Monoclinic Y2RhSn from first principles

The starting structure is a calculated one from the Alexandria database (agm005628734).

How was it computed?
The geometry is from r2SCAN (our DFT code, 500 eV cutoff) under symmetry constraints. Single-point runs followed with the hybrid HSE06 (our DFT code). Values from PBEsol (our DFT code) and the machine-learned potential PET-MAD-S 1.6 follow a separate relaxation.

Computing times, on virtual CPUs of a shared AMD EPYC server
Method | k-points | One run
r2SCAN (our DFT code) | 7×10×5 | 2.3 min on 1 CPU
r2SCAN (VASP) | 7×10×5 | not given
PBEsol (our DFT code) | 7×10×5 | 86 s on 1 CPU
TM (VASP) | 7×10×5 | not given
r2SCAN+SOC (our DFT code) | 7×10×5 | 2.5 min on 4 CPUs
HSE06 (our DFT code) | 7×10×5 | 3.8 min on 12 CPUs
PET-MAD-S 1.6 | n/a | under 1 s on 1 CPU
One run is the wall time to compute the 8-atom cell from scratch, at fixed geometry with those k-points, plus any analysis of its bands, orbitals and charges, which differs between methods.

HSE06 tends to make a metal's bands too wide and its moments too large, so a GGA is often nearer to measurement. The density of states is a broadened average over interpolated bands, and can be 20% or more from the value at the Fermi level itself.

Where are the atoms?
data_Y2RhSn
_symmetry_space_group_name_H-M 'P21/m'
_symmetry_Int_Tables_number 11
_cell_length_a 6.249
_cell_length_b 3.903
_cell_length_c 8.697
_cell_angle_alpha 90
_cell_angle_beta 110.11
_cell_angle_gamma 90
loop_
_atom_site_label
_atom_site_fract_x
_atom_site_fract_y
_atom_site_fract_z
Y1 0.1742 0.75 0.392
Y2 0.2541 0.25 0.0444
Rh1 0.882 0.25 0.2041
Sn1 0.3724 0.25 0.7048

What is known of its stability?
At 0 K, PBEsol finds no imaginary vibration at the zone centre.

What does the calculation predict?
Formation energy (eV/atom): r2SCAN gives −0.878, PBEsol gives −0.809, PET-MAD-S 1.6 gives −0.867
Volume per atom (Å³): r2SCAN gives 24.90, PBEsol gives 24.03, PET-MAD-S 1.6 gives 24.89
Bulk modulus (GPa): PBEsol gives 78, PET-MAD-S 1.6 gives 72
Density of states at E_F (states/eV per atom): r2SCAN gives 0.44, HSE06 gives 0.36, PBEsol gives 0.51
Shear modulus (GPa): PBEsol gives 29, PET-MAD-S 1.6 gives 23
Debye temperature from elasticity (K): PBEsol gives 238, PET-MAD-S 1.6 gives 213

It has no band gap in r2SCAN. It has none in HSE06 either.